Relaxed structures: MgCd2ZnO4

The amount of N in MgCd2ZnO4 was varied, by putting it in place of one O atom (site 6 of 8) in cells of 32 and 16 atoms. In each cell the atoms and the lattice relaxed.

MgCd2ZnO4 (Cm), relaxed in r2SCAN:
{"group": "Cm", "cell": {"a": 12.458, "b": 3.397, "c": 11.905, "beta": 117.9}, "sites": [["Cd", "2a", 0.0049, 0, 0.8446], ["Cd", "2a", 0.2584, 0, 0.8002], ["Cd", "2a", 0.4906, 0, 0.5741], ["Cd", "2a", 0.4948, 0.5, 0.3254], ["Mg", "2a", 0.2479, 0.5, 0.5313], ["Mg", "2a", 0.2566, 0.5, 0.054], ["O", "2a", 0.0592, 0, 0.1828], ["O", "2a", 0.062, 0, 0.7], ["O", "2a", 0.0715, 0.5, 0.4489], ["O", "2a", 0.0764, 0.5, 0.9718], ["O", "2a", 0.2906, 0, 0.4707], ["O", "2a", 0.2952, 0.5, 0.2363], ["O", "2a", 0.3089, 0.5, 0.7182], ["O", "2a", 0.3182, 0, 0.0093], ["Zn", "2a", 0.0031, 0.5, 0.0869], ["Zn", "2a", 0.2404, 0, 0.2851]]}

MgCd2ZnO4 (Cm), relaxed in PBEsol:
{"group": "Cm", "cell": {"a": 12.438, "b": 3.394, "c": 11.873, "beta": 117.92}, "sites": [["Cd", "2a", 0.0043, 0, 0.8445], ["Cd", "2a", 0.258, 0, 0.8003], ["Cd", "2a", 0.491, 0, 0.5741], ["Cd", "2a", 0.4944, 0.5, 0.3253], ["Mg", "2a", 0.2486, 0.5, 0.5315], ["Mg", "2a", 0.2567, 0.5, 0.0534], ["O", "2a", 0.0594, 0, 0.1831], ["O", "2a", 0.0616, 0, 0.6998], ["O", "2a", 0.0712, 0.5, 0.4484], ["O", "2a", 0.0759, 0.5, 0.9713], ["O", "2a", 0.2915, 0, 0.471], ["O", "2a", 0.2953, 0.5, 0.2365], ["O", "2a", 0.3086, 0.5, 0.7192], ["O", "2a", 0.3186, 0, 0.0088], ["Zn", "2a", 0.0028, 0.5, 0.0867], ["Zn", "2a", 0.2407, 0, 0.2853]]}

MgCd2ZnO4 (Cm), relaxed in r2SCAN+D3(BJ):
{"group": "Cm", "cell": {"a": 12.411, "b": 3.383, "c": 11.864, "beta": 117.86}, "sites": [["Cd", "2a", 0.005, 0, 0.8447], ["Cd", "2a", 0.2588, 0, 0.8005], ["Cd", "2a", 0.4903, 0, 0.5741], ["Cd", "2a", 0.4945, 0.5, 0.3254], ["Mg", "2a", 0.2479, 0.5, 0.5312], ["Mg", "2a", 0.2568, 0.5, 0.054], ["O", "2a", 0.059, 0, 0.1828], ["O", "2a", 0.0624, 0, 0.7002], ["O", "2a", 0.0716, 0.5, 0.449], ["O", "2a", 0.0768, 0.5, 0.9721], ["O", "2a", 0.2903, 0, 0.4705], ["O", "2a", 0.2949, 0.5, 0.2361], ["O", "2a", 0.3091, 0.5, 0.7178], ["O", "2a", 0.3182, 0, 0.0093], ["Zn", "2a", 0.003, 0.5, 0.0869], ["Zn", "2a", 0.2402, 0, 0.2849]]}

MgCd2ZnO4 (Cm), relaxed in HSE06:
{"group": "Cm", "cell": {"a": 12.474, "b": 3.409, "c": 11.917, "beta": 118.08}, "sites": [["Cd", "2a", 0.0057, 0, 0.8443], ["Cd", "2a", 0.2575, 0, 0.7988], ["Cd", "2a", 0.4906, 0, 0.5744], ["Cd", "2a", 0.4962, 0.5, 0.3264], ["Mg", "2a", 0.2477, 0.5, 0.5322], ["Mg", "2a", 0.2564, 0.5, 0.0537], ["O", "2a", 0.059, 0, 0.1833], ["O", "2a", 0.0612, 0, 0.6992], ["O", "2a", 0.0708, 0.5, 0.4491], ["O", "2a", 0.0757, 0.5, 0.9704], ["O", "2a", 0.2909, 0, 0.4719], ["O", "2a", 0.2965, 0.5, 0.2365], ["O", "2a", 0.3093, 0.5, 0.7197], ["O", "2a", 0.3172, 0, 0.0078], ["Zn", "2a", 0.003, 0.5, 0.0865], ["Zn", "2a", 0.241, 0, 0.2852]]}

MgCd2ZnO4 (Cm), relaxed in r2SCANh:
{"group": "Cm", "cell": {"a": 12.425, "b": 3.392, "c": 11.882, "beta": 117.98}, "sites": [["Cd", "2a", 0.0053, 0, 0.8445], ["Cd", "2a", 0.2583, 0, 0.7999], ["Cd", "2a", 0.4907, 0, 0.5742], ["Cd", "2a", 0.4953, 0.5, 0.3256], ["Mg", "2a", 0.2478, 0.5, 0.5316], ["Mg", "2a", 0.2566, 0.5, 0.0541], ["O", "2a", 0.059, 0, 0.1829], ["O", "2a", 0.0618, 0, 0.6998], ["O", "2a", 0.0712, 0.5, 0.4489], ["O", "2a", 0.0762, 0.5, 0.9713], ["O", "2a", 0.2906, 0, 0.4709], ["O", "2a", 0.2955, 0.5, 0.2364], ["O", "2a", 0.309, 0.5, 0.7186], ["O", "2a", 0.3179, 0, 0.0088], ["Zn", "2a", 0.0033, 0.5, 0.0869], ["Zn", "2a", 0.2405, 0, 0.2851]]}

N substituting for O (site 6 of 8) in MgCd2ZnO4 (Cm), 6.25% N, spin-polarized, relaxed in r2SCAN:
32
Lattice="-6.2582 1.7073 0.0536 0.0014 6.8341 0.0032 -0.5684 -1.7136 -10.4432" pbc="T T T"
O -2.865 -0.026 -10.34
O -2.887 3.427 -10.346
Mg -3.805 1.696 -9.871
Mg -3.913 5.121 -9.837
Zn -1.002 3.429 -9.551
Zn -0.991 -0.025 -9.528
O -0.861 1.713 -8.576
O -0.903 5.106 -8.521
N -4.524 1.697 -7.853
O -4.503 5.124 -7.927
Zn -5.426 3.404 -7.424
Zn -5.448 6.836 -7.409
Cd -2.424 1.713 -7.071
Cd -2.499 5.125 -7.02
O -2.264 0.018 -5.746
O -2.265 3.401 -5.738
O -5.925 3.429 -5.469
O -5.925 6.818 -5.451
Mg -0.507 0.002 -4.899
Mg -0.518 3.413 -4.873
Cd -3.983 3.418 -4.436
Cd -3.975 6.831 -4.427
O -3.794 1.711 -3.117
O -3.783 5.12 -3.108
O -0.785 0.004 -2.934
O -0.781 3.408 -2.904
Cd -1.887 1.7 -2.096
Cd -1.867 5.13 -2.094
Cd -5.289 1.727 -1.573
Cd -5.273 5.104 -1.553
O -5.133 6.841 -0.261
O -5.073 3.404 -0.19

N substituting for O (site 6 of 8) in MgCd2ZnO4 (Cm), 6.25% N, spin-polarized, relaxed in PBEsol:
32
Lattice="-6.2422 1.7026 0.047 0.0032 6.8217 0.0046 -0.5789 -1.7128 -10.4155" pbc="T T T"
O -2.865 -0.03 -10.319
O -2.878 3.416 -10.321
Mg -3.815 1.69 -9.851
Mg -3.908 5.106 -9.815
Zn -1.009 -0.025 -9.502
Zn -1.011 3.414 -9.515
O -0.861 1.703 -8.531
O -0.904 5.095 -8.489
O -4.504 5.113 -7.903
N -4.51 1.691 -7.843
Zn -5.401 3.375 -7.405
Zn -5.426 6.842 -7.4
Cd -2.459 1.71 -7.066
Cd -2.509 5.116 -7.003
O -2.266 0.021 -5.741
O -2.263 3.391 -5.733
O -5.895 3.421 -5.456
O -5.9 6.806 -5.445
Mg -0.502 0.004 -4.889
Mg -0.51 3.406 -4.865
Cd -3.966 3.41 -4.424
Cd -3.965 6.818 -4.418
O -3.789 1.704 -3.109
O -3.778 5.111 -3.102
O -0.794 0.002 -2.92
O -0.792 3.403 -2.893
Cd -1.888 1.696 -2.089
Cd -1.87 5.12 -2.084
Cd -5.287 1.717 -1.574
Cd -5.273 5.097 -1.559
O -5.125 6.824 -0.265
O -5.077 3.399 -0.207

N substituting for O (site 6 of 8) in MgCd2ZnO4 (Cm), 6.25% N, spin-polarized, relaxed in r2SCAN+D3(BJ):
32
Lattice="-6.2341 1.7009 0.0555 0.0012 6.8082 0.0024 -0.5625 -1.7058 -10.4049" pbc="T T T"
O -2.851 -0.025 -10.301
O -2.873 3.418 -10.307
Mg -3.781 1.692 -9.829
Mg -3.892 5.104 -9.8
Zn -0.983 -0.024 -9.494
Zn -0.995 3.419 -9.518
O -0.856 1.709 -8.549
O -0.897 5.088 -8.49
O -4.486 5.107 -7.898
N -4.501 1.691 -7.825
Zn -5.402 3.391 -7.399
Zn -5.422 6.813 -7.381
Cd -2.409 1.706 -7.045
Cd -2.488 5.105 -6.995
O -2.256 0.017 -5.722
O -2.258 3.388 -5.715
O -5.907 3.417 -5.452
O -5.905 6.792 -5.432
Mg -0.503 0.002 -4.883
Mg -0.516 3.4 -4.855
Cd -3.973 3.406 -4.422
Cd -3.964 6.804 -4.411
O -3.778 1.705 -3.105
O -3.766 5.1 -3.094
O -0.78 0.005 -2.926
O -0.774 3.395 -2.895
Cd -1.878 1.694 -2.086
Cd -1.856 5.11 -2.084
Cd -5.267 1.724 -1.564
Cd -5.25 5.083 -1.542
O -5.112 6.817 -0.258
O -5.049 3.391 -0.182

N substituting for O (site 6 of 8) in MgCd2ZnO4 (Cm), 6.25% N, spin-polarized, relaxed in HSE06:
32
Lattice="-6.2652 1.7139 0.0576 0.0007 6.8583 0.0011 -0.5614 -1.7163 -10.4458" pbc="T T T"
O -2.865 -0.018 -10.356
O -2.889 3.443 -10.366
Mg -3.798 1.708 -9.883
Mg -3.91 5.145 -9.845
Zn -1 3.445 -9.562
Zn -0.98 -0.019 -9.532
O -0.872 1.726 -8.576
O -0.909 5.128 -8.525
O -4.489 5.146 -7.931
N -4.525 1.707 -7.848
Zn -5.438 3.434 -7.422
Zn -5.458 6.849 -7.405
Cd -2.414 1.716 -7.058
Cd -2.49 5.142 -7.013
O -2.264 0.015 -5.745
O -2.266 3.414 -5.74
O -5.923 3.443 -5.452
O -5.922 6.843 -5.434
Mg -0.506 0.002 -4.89
Mg -0.518 3.426 -4.863
Cd -3.978 3.429 -4.43
Cd -3.971 6.856 -4.422
O -3.796 1.718 -3.122
O -3.789 5.139 -3.116
O -0.786 0.006 -2.917
O -0.785 3.422 -2.889
Cd -1.888 1.707 -2.108
Cd -1.872 5.149 -2.111
Cd -5.281 1.732 -1.573
Cd -5.268 5.126 -1.555
O -5.14 6.867 -0.274
O -5.078 3.419 -0.205

N substituting for O (site 6 of 8) in MgCd2ZnO4 (Cm), 6.25% N, spin-polarized, relaxed in r2SCANh:
32
Lattice="-6.2416 1.7055 0.0582 0.0009 6.8251 0.0016 -0.5582 -1.7088 -10.4166" pbc="T T T"
O -2.85 -0.021 -10.318
O -2.873 3.427 -10.326
Mg -3.781 1.699 -9.845
Mg -3.894 5.119 -9.812
Zn -0.976 -0.022 -9.503
Zn -0.993 3.429 -9.532
O -0.86 1.716 -8.559
O -0.9 5.102 -8.502
O -4.481 5.12 -7.906
N -4.509 1.697 -7.825
Zn -5.414 3.412 -7.404
Zn -5.434 6.82 -7.386
Cd -2.403 1.709 -7.045
Cd -2.483 5.117 -6.999
O -2.256 0.015 -5.729
O -2.258 3.397 -5.722
O -5.907 3.426 -5.45
O -5.905 6.809 -5.43
Mg -0.503 0.002 -4.883
Mg -0.516 3.409 -4.855
Cd -3.97 3.414 -4.422
Cd -3.96 6.822 -4.412
O -3.781 1.709 -3.109
O -3.771 5.112 -3.1
O -0.78 0.006 -2.921
O -0.776 3.404 -2.89
Cd -1.879 1.699 -2.094
Cd -1.859 5.124 -2.094
Cd -5.267 1.727 -1.565
Cd -5.251 5.098 -1.544
O -5.121 6.834 -0.263
O -5.057 3.401 -0.189

N substituting for O (site 6 of 8) in MgCd2ZnO4 (Cm), 12.5% N, spin-polarized, relaxed in r2SCAN:
16
Lattice="0 -3.4449 0 -6.2705 1.7224 0.1053 -0.4803 1.7224 -10.3623" pbc="T T T"
O -2.775 0 -10.267
Mg -3.711 1.722 -9.757
Zn -0.89 0 -9.472
O -0.833 -1.722 -8.506
N -4.503 1.722 -7.75
Zn -5.384 0 -7.318
Cd -2.386 1.722 -6.987
O -2.257 0 -5.69
O -5.95 0 -5.357
Mg -0.492 0 -4.84
Cd -3.979 0 -4.383
O -3.786 -1.722 -3.074
O -0.754 0 -2.872
Cd -1.852 -1.722 -2.094
Cd -5.245 -1.722 -1.488
O -5.072 0 -0.158

N substituting for O (site 6 of 8) in MgCd2ZnO4 (Cm), 12.5% N, spin-polarized, relaxed in PBEsol:
16
Lattice="0 -3.3974 0 -6.2729 1.6987 0.0858 -0.5136 1.6987 -10.4171" pbc="T T T"
O -2.791 0 -10.326
Mg -3.777 1.699 -9.83
Zn -0.93 0 -9.519
O -0.835 -1.699 -8.504
N -4.501 1.699 -7.822
Zn -5.389 0 -7.358
Cd -2.447 1.699 -7.048
O -2.264 0 -5.727
O -5.93 0 -5.404
Mg -0.5 0 -4.865
Cd -3.975 0 -4.424
O -3.796 -1.699 -3.09
O -0.776 0 -2.895
Cd -1.88 -1.699 -2.093
Cd -5.281 -1.699 -1.541
O -5.104 0 -0.189

N substituting for O (site 6 of 8) in MgCd2ZnO4 (Cm), 12.5% N, spin-polarized, relaxed in r2SCAN+D3(BJ):
16
Lattice="0 -3.4322 0 -6.249 1.7161 0.109 -0.4717 1.7161 -10.3204" pbc="T T T"
O -2.76 0 -10.223
Mg -3.688 1.716 -9.712
Zn -0.882 0 -9.436
O -0.825 -1.716 -8.473
N -4.48 1.716 -7.717
Zn -5.36 0 -7.287
Cd -2.373 1.716 -6.957
O -2.247 0 -5.663
O -5.933 0 -5.336
Mg -0.487 0 -4.821
Cd -3.967 0 -4.366
O -3.771 -1.716 -3.059
O -0.746 0 -2.862
Cd -1.842 -1.716 -2.084
Cd -5.223 -1.716 -1.475
O -5.051 0 -0.148

N substituting for O (site 6 of 8) in MgCd2ZnO4 (Cm), 12.5% N, spin-polarized, relaxed in HSE06:
16
Lattice="0 -3.4542 0 -6.2836 1.7271 0.1075 -0.4779 1.7271 -10.3734" pbc="T T T"
O -2.781 0 -10.293
Mg -3.713 1.727 -9.781
Zn -0.888 0 -9.486
O -0.853 -1.727 -8.515
N -4.509 1.727 -7.758
Zn -5.418 0 -7.314
Cd -2.387 1.727 -6.985
O -2.256 0 -5.696
O -5.948 0 -5.338
Mg -0.492 0 -4.833
Cd -3.973 0 -4.38
O -3.789 -1.727 -3.081
O -0.757 0 -2.859
Cd -1.855 -1.727 -2.108
Cd -5.244 -1.727 -1.494
O -5.081 0 -0.173
